Relaxed structures: Mg4PbSe5

The amount of Te in Mg4PbSe5 was varied, by putting it in place of one Se atom (next to 4 Mg) in cells of 70, 40 and 20 atoms. In each cell the atoms and the lattice relaxed.

Mg4PbSe5 (Imm2), relaxed in HSE06:
{"group": "Imm2", "cell": {"a": 4.262, "b": 22.171, "c": 6.058}, "sites": [["Mg", "4d", 0, 0.2066, 0.9932], ["Mg", "4d", 0, 0.3917, 0.0006], ["Pb", "2a", 0, 0, 0.9963], ["Se", "2b", 0, 0.5, 0.8214], ["Se", "4d", 0, 0.1149, 0.7358], ["Se", "4d", 0, 0.3001, 0.7365]]}

Mg4PbSe5 (Imm2), relaxed in PBEsol:
{"group": "Imm2", "cell": {"a": 4.245, "b": 22.095, "c": 6.019}, "sites": [["Mg", "4d", 0, 0.2067, 0.9935], ["Mg", "4d", 0, 0.3922, 0.0002], ["Pb", "2a", 0, 0, 0.9947], ["Se", "2b", 0, 0.5, 0.8203], ["Se", "4d", 0, 0.1144, 0.737], ["Se", "4d", 0, 0.3003, 0.7367]]}

Te substituting for Se (next to 4 Mg) in Mg4PbSe5 (Imm2), 2.86% Te, relaxed in HSE06:
70
Lattice="4.2725 -0.0221 -12.1715 -6.4085 -11.0927 -3.0629 -6.4085 11.0816 -3.0226" pbc="T T T"
Pb -8.483 -0.018 -18.209
Mg -2.16 -6.529 -15.171
Mg -6.417 -2.423 -15.231
Mg -6.446 2.373 -15.174
Mg -2.137 6.489 -15.168
Se -6.452 -0.037 -14.113
Se -2.123 -0.024 -14.134
Se -2.156 -8.548 -13.596
Se -6.413 -4.462 -13.635
Se -2.136 -4.44 -13.632
Se -6.42 4.432 -13.601
Se -2.136 4.418 -13.613
Se -2.138 8.527 -13.606
Mg -4.288 -8.705 -12.183
Mg -4.275 -4.612 -12.164
Pb -8.584 -0.06 -12.154
Pb -4.274 -0.047 -12.188
Mg -4.272 8.683 -12.183
Mg -0.024 -4.566 -12.123
Pb 0.003 -0.011 -12.147
Mg -4.275 4.566 -12.146
Mg -0.012 4.554 -12.124
Se -4.269 -6.671 -10.585
Se -8.552 -2.618 -10.578
Se -4.279 -2.587 -10.6
Se -0.021 -2.539 -10.553
Se -8.571 2.504 -10.616
Se -4.24 2.5 -10.625
Se -0.011 2.526 -10.55
Se -4.251 6.648 -10.593
Mg -6.404 2.252 -9.269
Mg -6.41 -2.48 -9.174
Mg -2.172 -2.403 -9.151
Mg -6.402 6.609 -9.152
Mg -6.377 -6.54 -9.08
Mg -2.141 -6.509 -9.106
Mg -2.149 2.37 -9.133
Mg -2.135 6.461 -9.088
Se -6.409 -0.091 -8.127
Se -10.627 -0.025 -8.03
Se -2.186 -0.021 -8.028
Se 2.111 -0.016 -8.046
Se -2.159 -4.427 -7.551
Se -6.391 -8.559 -7.495
Se -6.402 -4.465 -7.518
Te -6.402 4.38 -7.503
Se -2.084 4.392 -7.514
Se -6.395 8.587 -7.508
Mg -4.246 -8.702 -6.092
Pb -8.49 0.006 -6.091
Pb -4.325 0.001 -6.092
Pb -0.025 0.024 -6.072
Mg -4.254 8.672 -6.075
Mg -8.529 -4.567 -6.027
Mg -4.267 -4.579 -6.038
Mg -8.677 4.571 -5.927
Mg -4.126 4.559 -5.93
Se -8.553 -6.65 -4.479
Se -4.312 -6.663 -4.486
Se -8.543 -2.515 -4.484
Se -4.251 -2.525 -4.491
Se -8.584 2.517 -4.409
Se -4.227 2.506 -4.407
Se -8.567 6.685 -4.44
Se -4.25 6.669 -4.437
Mg -6.396 -2.387 -3.065
Mg -2.122 -2.385 -3.047
Mg -6.407 2.405 -3.039
Mg -2.101 2.382 -2.987
Se -2.085 -0.015 -1.891

Te substituting for Se (next to 4 Mg) in Mg4PbSe5 (Imm2), 2.86% Te, relaxed in PBEsol:
70
Lattice="4.2548 -0.0183 -12.0981 -6.3829 -11.0513 -3.0414 -6.3831 11.0423 -3.0082" pbc="T T T"
Pb -8.458 -0.012 -18.089
Mg -2.153 -6.495 -15.083
Mg -6.388 -2.404 -15.136
Mg -6.419 2.361 -15.081
Mg -2.128 6.462 -15.083
Se -2.107 -0.018 -14.052
Se -6.422 -0.033 -14.025
Se -2.142 -8.519 -13.523
Se -6.387 -4.437 -13.55
Se -2.128 -4.417 -13.547
Se -6.393 4.415 -13.52
Se -2.129 4.402 -13.532
Se -2.123 8.504 -13.536
Mg -4.269 -8.674 -12.111
Mg -4.259 -4.591 -12.088
Pb -8.553 -0.058 -12.082
Pb -4.251 -0.043 -12.115
Pb -0.002 -0.007 -12.065
Mg -0.013 4.545 -12.054
Mg -4.259 4.553 -12.072
Mg -4.251 8.66 -12.117
Mg -0.025 -4.549 -12.047
Se -8.541 2.482 -10.563
Se -4.224 2.479 -10.569
Se -4.249 -6.645 -10.521
Se -8.52 -2.589 -10.519
Se -4.267 -2.558 -10.54
Se -0.023 -2.517 -10.493
Se -0.012 2.512 -10.496
Se -4.232 6.631 -10.533
Mg -6.381 2.232 -9.211
Mg -6.388 -2.457 -9.108
Mg -2.167 -2.38 -9.091
Mg -2.142 2.354 -9.075
Mg -6.377 6.59 -9.103
Mg -6.35 -6.513 -9.028
Mg -2.131 -6.483 -9.049
Mg -2.127 6.442 -9.035
Se -6.388 -0.087 -8.049
Se -10.596 -0.021 -7.97
Se -2.177 -0.016 -7.967
Se 2.108 -0.013 -8.008
Se -6.368 -8.538 -7.459
Se -6.377 -4.446 -7.473
Se -2.151 -4.406 -7.507
Te -6.378 4.366 -7.463
Se -2.072 4.378 -7.476
Se -6.373 8.572 -7.473
Mg -4.233 -8.682 -6.05
Mg -8.495 -4.552 -5.991
Mg -4.249 -4.567 -6.004
Pb -8.467 0.007 -6.034
Pb -4.306 0.003 -6.034
Pb -0.015 0.026 -6.037
Mg -4.242 8.655 -6.037
Mg -8.646 4.561 -5.896
Mg -4.106 4.552 -5.901
Se -8.521 -6.628 -4.453
Se -4.297 -6.642 -4.462
Se -8.505 -2.5 -4.459
Se -4.233 -2.512 -4.47
Se -8.547 2.5 -4.392
Se -4.209 2.492 -4.393
Se -8.534 6.666 -4.414
Se -4.233 6.653 -4.414
Mg -6.367 -2.372 -3.042
Mg -2.115 -2.367 -3.025
Mg -6.378 2.391 -3.022
Mg -2.094 2.364 -2.967
Se -2.084 -0.014 -1.874

Te substituting for Se (next to 4 Mg) in Mg4PbSe5 (Imm2), 2.86% Te, relaxed in r2SCAN:
70
Lattice="4.2639 -0.0234 -12.1418 -6.3959 -11.0962 -3.0567 -6.3958 11.0844 -3.0141" pbc="T T T"
Pb -8.462 -0.018 -18.149
Mg -6.404 -2.424 -15.192
Mg -2.155 -6.53 -15.137
Mg -6.435 2.371 -15.131
Mg -2.133 6.488 -15.134
Se -6.44 -0.039 -14.085
Se -2.117 -0.026 -14.113
Se -2.151 -8.542 -13.562
Se -6.4 -4.464 -13.605
Se -2.131 -4.441 -13.602
Se -6.408 4.433 -13.568
Se -2.132 4.418 -13.582
Se -2.133 8.519 -13.571
Mg -4.28 -8.709 -12.153
Pb -4.263 -0.05 -12.152
Mg -4.263 8.684 -12.152
Mg -4.267 -4.615 -12.137
Mg -0.024 -4.568 -12.095
Pb -8.572 -0.065 -12.117
Pb -0.001 -0.011 -12.107
Mg -4.266 4.567 -12.118
Mg -0.012 4.555 -12.096
Se -4.262 -6.674 -10.561
Se -8.537 -2.629 -10.553
Se -4.27 -2.596 -10.574
Se -8.557 2.507 -10.593
Se -4.23 2.503 -10.602
Se -4.243 6.648 -10.569
Se -0.023 -2.546 -10.526
Se -0.012 2.533 -10.523
Mg -6.392 2.247 -9.251
Mg -6.399 -2.482 -9.152
Mg -6.364 -6.544 -9.06
Mg -2.138 -6.51 -9.087
Mg -2.169 -2.402 -9.125
Mg -2.146 2.366 -9.107
Mg -2.131 6.459 -9.068
Mg -6.389 6.61 -9.13
Se -6.398 -0.095 -8.123
Se -10.604 -0.026 -8.014
Se -2.185 -0.022 -8.01
Se 2.108 -0.017 -8.042
Se -6.378 -8.558 -7.475
Se -6.389 -4.468 -7.502
Se -2.154 -4.429 -7.534
Te -6.39 4.376 -7.487
Se -2.078 4.39 -7.497
Se -6.383 8.585 -7.488
Mg -4.237 -8.708 -6.074
Pb -8.467 0.008 -6.067
Pb -4.325 0.003 -6.067
Pb -0.022 0.025 -6.051
Mg -4.245 8.677 -6.056
Mg -8.513 -4.569 -6.015
Mg -4.258 -4.582 -6.026
Mg -8.662 4.573 -5.912
Mg -4.115 4.56 -5.915
Se -8.536 -6.651 -4.47
Se -4.304 -6.665 -4.478
Se -8.526 -2.521 -4.475
Se -4.24 -2.531 -4.482
Se -8.569 2.524 -4.394
Se -4.215 2.512 -4.392
Se -8.551 6.687 -4.43
Se -4.242 6.671 -4.428
Mg -6.382 -2.386 -3.058
Mg -2.118 -2.381 -3.036
Mg -6.393 2.404 -3.029
Mg -2.095 2.379 -2.972
Se -2.079 -0.015 -1.886

Te substituting for Se (next to 4 Mg) in Mg4PbSe5 (Imm2), 5% Te, relaxed in HSE06:
40
Lattice="8.5617 -0.0194 -6.106 8.5611 0.0174 6.1053 -2.1389 -11.0992 -3.0862" pbc="T T T"
Se 6.387 -8.576 -7.497
Mg 4.248 -8.725 -6.103
Mg 8.564 -8.69 -6.129
Mg 8.556 -4.581 -6.074
Se 4.303 -6.673 -4.514
Se 8.559 -6.658 -4.517
Se 8.551 -2.536 -4.51
Pb -2.084 -11.079 -3.059
Pb 2.098 -11.079 -3.08
Pb 6.419 -11.098 -3.108
Mg 6.397 -2.401 -3.092
Mg 10.714 -2.388 -3.107
Mg 6.432 -6.524 -3.04
Mg 10.686 -6.517 -3.042
Mg 2.275 -6.525 -2.909
Se 10.706 -0.008 -1.996
Se 6.374 -0.03 -1.936
Se 6.392 -8.577 -1.496
Se 10.728 -8.579 -1.511
Se 6.402 -4.43 -1.495
Se 10.72 -4.418 -1.503
Se 2.182 -8.572 -1.384
Se 2.158 -4.418 -1.411
Se 14.966 -4.404 -1.427
Mg 8.564 -8.83 -0.152
Mg 8.562 -4.48 -0.065
Mg 4.315 -8.7 0.023
Mg 12.823 -4.576 0.032
Mg 4.307 -4.549 0.046
Pb 12.834 -0.019 -0.008
Te 8.57 -6.695 1.606
Se 4.259 -6.634 1.596
Se 12.827 -2.551 1.592
Se 4.312 -2.499 1.594
Se 8.552 -2.514 1.584
Mg 6.438 -2.376 3.045
Mg 10.693 -2.434 3.014
Mg 6.298 -6.494 3.185
Se 10.697 -0.064 4.094
Se 6.468 -0.003 4.206

Te substituting for Se (next to 4 Mg) in Mg4PbSe5 (Imm2), 5% Te, relaxed in PBEsol:
40
Lattice="8.5262 -0.0175 -6.0686 8.5265 0.0147 6.069 -2.1298 -11.0568 -3.0637" pbc="T T T"
Pb 6.455 -11.055 -9.084
Se 6.358 -8.55 -7.458
Mg 4.228 -8.701 -6.056
Mg 8.529 -8.662 -6.095
Mg 8.52 -4.568 -6.037
Se 4.287 -6.647 -4.488
Se 8.524 -6.638 -4.49
Se 8.514 -2.523 -4.484
Pb 6.401 -11.056 -3.085
Mg 6.37 -2.382 -3.067
Mg 10.672 -2.375 -3.089
Pb 2.086 -11.036 -3.042
Mg 6.406 -6.498 -3.022
Mg 10.642 -6.491 -3.022
Mg 2.27 -6.495 -2.889
Se 10.661 -0.006 -1.997
Se 6.346 -0.029 -1.912
Se 6.363 -8.558 -1.495
Se 10.687 -8.56 -1.509
Se 6.375 -4.413 -1.487
Se 10.678 -4.4 -1.493
Se 2.179 -8.551 -1.382
Se 2.15 -4.396 -1.398
Se 14.905 -4.382 -1.414
Mg 8.529 -8.808 -0.15
Mg 8.527 -4.464 -0.065
Mg 4.301 -8.68 0.034
Mg 12.77 -4.559 0.034
Mg 4.292 -4.534 0.047
Pb 12.77 -0.02 -0.006
Te 8.537 -6.675 1.597
Se 4.24 -6.612 1.586
Se 4.3 -2.483 1.582
Se 8.517 -2.493 1.57
Se 12.774 -2.527 1.578
Mg 6.414 -2.357 3.036
Mg 10.648 -2.419 3.001
Mg 6.27 -6.464 3.166
Se 10.651 -0.064 4.083
Se 6.444 -0.004 4.198

Te substituting for Se (next to 4 Mg) in Mg4PbSe5 (Imm2), 5% Te, relaxed in r2SCAN:
40
Lattice="8.5446 -0.0214 -6.0926 8.5443 0.0189 6.092 -2.1344 -11.1006 -3.0827" pbc="T T T"
Se 6.371 -8.572 -7.478
Mg 4.237 -8.731 -6.084
Mg 8.547 -8.693 -6.118
Mg 8.538 -4.584 -6.064
Se 4.294 -6.674 -4.508
Se 8.542 -6.661 -4.511
Se 8.531 -2.543 -4.501
Pb 2.083 -11.077 -3.066
Pb 6.415 -11.1 -3.099
Mg 6.384 -2.399 -3.081
Mg 10.694 -2.389 -3.104
Pb -2.065 -11.078 -3.042
Mg 6.418 -6.525 -3.037
Mg 10.666 -6.517 -3.039
Mg 2.274 -6.525 -2.903
Se 10.684 -0.01 -2.015
Se 6.358 -0.032 -1.927
Se 6.376 -8.574 -1.496
Se 10.71 -8.576 -1.512
Se 6.39 -4.432 -1.496
Se 10.699 -4.418 -1.504
Se 2.183 -8.567 -1.378
Se 2.154 -4.417 -1.41
Se 14.936 -4.404 -1.427
Mg 8.547 -8.834 -0.16
Mg 8.544 -4.482 -0.068
Mg 4.309 -8.704 0.03
Mg 12.798 -4.578 0.028
Mg 4.3 -4.548 0.042
Pb 12.798 -0.021 0
Te 8.554 -6.701 1.599
Se 4.25 -6.631 1.589
Se 12.804 -2.558 1.587
Se 4.308 -2.502 1.589
Se 8.532 -2.52 1.579
Mg 6.426 -2.369 3.044
Mg 10.671 -2.435 3.004
Mg 6.284 -6.492 3.175
Se 10.676 -0.066 4.064
Se 6.458 -0.002 4.206

Te substituting for Se (next to 4 Mg) in Mg4PbSe5 (Imm2), 10% Te, relaxed in HSE06:
20
Lattice="4.2998 -0.0332 -6.1461 4.3068 0.0349 6.151 2.1512 -11.0843 3.0135" pbc="T T T"
Se 4.306 -2.576 -4.55
Mg 6.345 -6.533 -2.959
Se 2.134 -0.108 -1.969
Se 6.458 -0.028 -1.97
Se 6.461 -8.616 -1.467
Se 6.467 -4.396 -1.479
Mg 4.305 -8.848 -0.098
Mg 4.303 -4.426 -0.05
Mg 8.603 -8.701 -0.027
Mg 8.607 -4.576 0.025
Te 4.309 -6.657 1.599
Se 8.608 -6.657 1.599
Se 4.3 -2.445 1.578
Pb 6.443 -11.04 2.987
Mg 2.157 -2.361 3.02
Mg 6.449 -2.405 3.007
Mg 6.568 -6.501 3.19
Se 6.453 -8.56 4.704
Se 6.447 -4.378 4.673
Pb 4.304 0.018 6.139

Te substituting for Se (next to 4 Mg) in Mg4PbSe5 (Imm2), 10% Te, relaxed in PBEsol:
20
Lattice="4.2828 -0.0294 -6.1106 4.2897 0.0304 6.1154 2.1436 -11.0416 3.0033" pbc="T T T"
Se 4.29 -2.556 -4.524
Mg 6.319 -6.502 -2.94
Se 6.435 -0.023 -1.954
Se 2.123 -0.106 -1.946
Se 6.437 -8.594 -1.465
Se 6.444 -4.374 -1.468
Mg 4.289 -8.823 -0.092
Mg 8.569 -8.675 -0.02
Mg 8.572 -4.562 0.027
Mg 4.287 -4.404 -0.049
Pb 8.567 -0.018 0.003
Te 4.293 -6.632 1.59
Se 8.574 -6.635 1.59
Se 4.283 -2.422 1.568
Pb 6.42 -10.995 2.983
Mg 6.424 -2.393 2.994
Mg 2.15 -2.345 3.008
Mg 6.544 -6.475 3.175
Se 6.426 -8.541 4.672
Se 6.42 -4.361 4.651

Te substituting for Se (next to 4 Mg) in Mg4PbSe5 (Imm2), 10% Te, relaxed in r2SCAN:
20
Lattice="4.2917 -0.0367 -6.1365 4.2988 0.0381 6.1414 2.1476 -11.08 3.0027" pbc="T T T"
Se 4.299 -2.585 -4.545
Mg 6.332 -6.532 -2.958
Se 2.131 -0.113 -1.975
Se 6.447 -0.031 -1.972
Se 6.45 -8.61 -1.466
Se 6.455 -4.395 -1.482
Mg 4.298 -8.85 -0.1
Mg 4.295 -4.423 -0.056
Mg 8.587 -8.701 -0.026
Mg 8.591 -4.577 0.019
Te 4.301 -6.656 1.592
Se 8.592 -6.656 1.593
Se 4.292 -2.445 1.571
Pb 6.43 -11.031 2.983
Mg 2.154 -2.356 3.015
Mg 6.438 -2.402 2.999
Mg 6.556 -6.497 3.183
Se 6.441 -8.55 4.697
Se 6.435 -4.374 4.661
Pb 4.298 0.022 6.137
